Relaxed structures: WAs2

In WAs2, one W atom in 12 was replaced by Li or Ru. All runs used one cell of 36 atoms, in which the atoms and the lattice relaxed.

WAs2 (C2/m), relaxed in r2SCAN+SOC:
{"group": "C2/m", "cell": {"a": 9.09, "b": 3.35, "c": 7.708, "beta": 119.44}, "sites": [["As", "4i", 0.0965, 0.5, 0.8932], ["As", "4i", 0.1452, 0, 0.5321], ["W", "4i", 0.1525, 0, 0.2011]]}

Li substituting for W in WAs2 (C2/m), 1 in 12, relaxed in r2SCAN:
36
Lattice="0.7656 5.0159 6.7039 0.7656 -5.0159 6.7039 9.1318 0 0.0194" pbc="T T T"
As 3.307 0 0.731
Li 0.737 0 1.292
As 1.446 -1.63 3.135
As 1.446 1.63 3.135
As 6.013 0 3.175
As 8.43 0 3.522
As 3.843 -1.696 3.58
As 3.843 1.696 3.58
W 4.712 -3.347 5.376
W 9.242 -1.654 5.365
W 4.657 0 5.361
W 9.242 1.654 5.365
W 4.712 3.347 5.376
As 2.034 -3.278 5.991
As 6.611 -1.677 6.008
As 2.04 0 5.957
As 6.611 1.677 6.008
As 2.034 3.278 5.991
As 8.613 -3.287 7.369
As 4.049 -1.667 7.443
As 8.601 0 7.444
As 4.049 1.667 7.443
As 8.613 3.287 7.369
W 1.4 -1.619 8.045
W 1.4 1.619 8.045
W 5.973 -3.32 8.053
W 5.96 0 8.069
W 5.973 3.32 8.053
As 6.803 -1.677 9.864
As 2.246 0 9.892
As 6.803 1.677 9.864
As 9.225 -1.669 10.299
As 4.647 0 10.294
As 9.225 1.669 10.299
W 10.01 0 12.162
As 7.382 0 12.735

Li substituting for W in WAs2 (C2/m), 1 in 12, relaxed in PBEsol:
36
Lattice="0.7791 4.9418 6.6771 0.7791 -4.9418 6.6771 9.1153 0 0.0396" pbc="T T T"
As 3.28 0 0.755
Li 0.721 0 1.266
As 1.451 -1.595 3.112
As 1.451 1.595 3.112
As 6.007 0 3.179
As 8.423 0 3.522
As 3.843 -1.676 3.576
As 3.843 1.676 3.576
W 4.715 -3.302 5.372
W 9.239 -1.632 5.368
W 4.664 0 5.356
W 9.239 1.632 5.368
W 4.715 3.302 5.372
As 2.066 0 5.919
As 2.061 -3.234 5.954
As 6.628 -1.653 5.982
As 6.628 1.653 5.982
As 2.061 3.234 5.954
As 8.604 -3.246 7.385
As 4.043 -1.645 7.435
As 8.583 0 7.44
As 4.043 1.645 7.435
As 8.604 3.246 7.385
W 5.98 -3.272 8.031
W 1.415 -1.591 8.007
W 5.965 0 8.043
W 1.415 1.591 8.007
W 5.98 3.272 8.031
As 6.815 -1.651 9.839
As 6.815 1.651 9.839
As 2.264 0 9.855
As 9.232 -1.642 10.275
As 4.662 0 10.259
As 9.232 1.642 10.275
W 10.023 0 12.136
As 7.413 0 12.685

Ru substituting for W in WAs2 (C2/m), 1 in 12, relaxed in r2SCAN:
36
Lattice="0.7408 5.0499 6.691 0.7408 -5.0499 6.691 9.06 0 -0.0066" pbc="T T T"
As 3.238 0 0.679
Ru 0.567 0 1.482
As 1.412 -1.688 3.082
As 5.953 0 3.107
As 1.412 1.688 3.082
As 3.81 -1.679 3.545
As 8.329 0 3.549
As 3.81 1.679 3.545
W 4.649 -3.347 5.338
W 9.182 -1.647 5.315
W 4.652 0 5.327
W 9.182 1.647 5.315
W 4.649 3.347 5.338
As 2.033 0 5.942
As 2.017 -3.313 5.957
As 6.558 -1.683 5.966
As 6.558 1.683 5.966
As 2.017 3.313 5.957
As 8.553 -3.331 7.381
As 3.994 -1.667 7.416
As 8.502 0 7.384
As 3.994 1.667 7.416
As 8.553 3.331 7.381
W 5.896 -3.347 8.017
W 1.367 -1.603 8.036
W 5.897 0 8.035
W 1.367 1.603 8.036
W 5.896 3.347 8.017
As 6.721 -1.684 9.823
As 6.721 1.684 9.823
As 2.204 0 9.871
As 9.115 -1.658 10.267
As 4.595 0 10.258
As 9.115 1.658 10.267
W 9.947 0 12.127
As 7.285 0 12.709

Ru substituting for W in WAs2 (C2/m), 1 in 12, relaxed in PBEsol:
36
Lattice="0.7612 4.9687 6.6774 0.7612 -4.9687 6.6774 9.0417 0 0.0231" pbc="T T T"
As 3.213 0 0.707
Ru 0.574 0 1.447
As 1.423 -1.661 3.083
As 5.955 0 3.122
As 1.423 1.661 3.083
As 3.819 -1.651 3.554
As 8.333 0 3.572
As 3.819 1.651 3.554
W 4.656 -3.299 5.348
W 9.187 -1.627 5.339
W 4.668 0 5.337
W 9.187 1.627 5.339
W 4.656 3.299 5.348
As 2.048 -3.272 5.935
As 2.065 0 5.924
As 2.048 3.272 5.935
As 6.581 -1.66 5.965
As 6.581 1.66 5.965
As 8.543 -3.286 7.41
As 3.994 -1.646 7.421
As 8.495 0 7.412
As 3.994 1.646 7.421
As 8.543 3.286 7.41
W 5.907 -3.3 8.016
W 1.385 -1.589 8.015
W 5.908 0 8.029
W 1.385 1.589 8.015
W 5.907 3.3 8.016
As 6.735 -1.657 9.819
As 2.226 0 9.846
As 6.735 1.657 9.819
As 4.616 0 10.246
As 9.128 -1.634 10.273
As 9.128 1.634 10.273
W 9.966 0 12.124
As 7.326 0 12.681

Ru substituting for W in WAs2 (C2/m), 1 in 12, relaxed in r2SCAN+SOC:
36
Lattice="0.7447 5.0535 6.6863 0.7447 -5.0535 6.6863 9.0711 0 -0.0025" pbc="T T T"
As 3.243 0 0.679
Ru 0.569 0 1.478
As 1.416 -1.689 3.078
As 5.962 0 3.106
As 1.416 1.689 3.078
As 3.816 -1.68 3.545
As 3.816 1.68 3.545
As 8.341 0 3.552
W 4.655 -3.349 5.34
W 9.195 -1.647 5.318
W 4.66 0 5.328
W 9.195 1.647 5.318
W 4.655 3.349 5.34
As 2.038 0 5.938
As 2.02 -3.316 5.954
As 6.569 -1.684 5.967
As 6.569 1.684 5.967
As 2.02 3.316 5.954
As 8.568 -3.334 7.381
As 4.002 -1.668 7.409
As 8.516 0 7.382
As 4.002 1.668 7.409
As 8.568 3.334 7.381
W 5.908 -3.349 8.012
W 1.373 -1.603 8.027
W 5.908 0 8.029
W 1.373 1.603 8.027
W 5.908 3.349 8.012
As 6.733 -1.685 9.819
As 6.733 1.685 9.819
As 2.211 0 9.863
As 9.131 -1.66 10.265
As 4.605 0 10.254
As 9.131 1.66 10.265
W 9.964 0 12.123
As 7.3 0 12.703
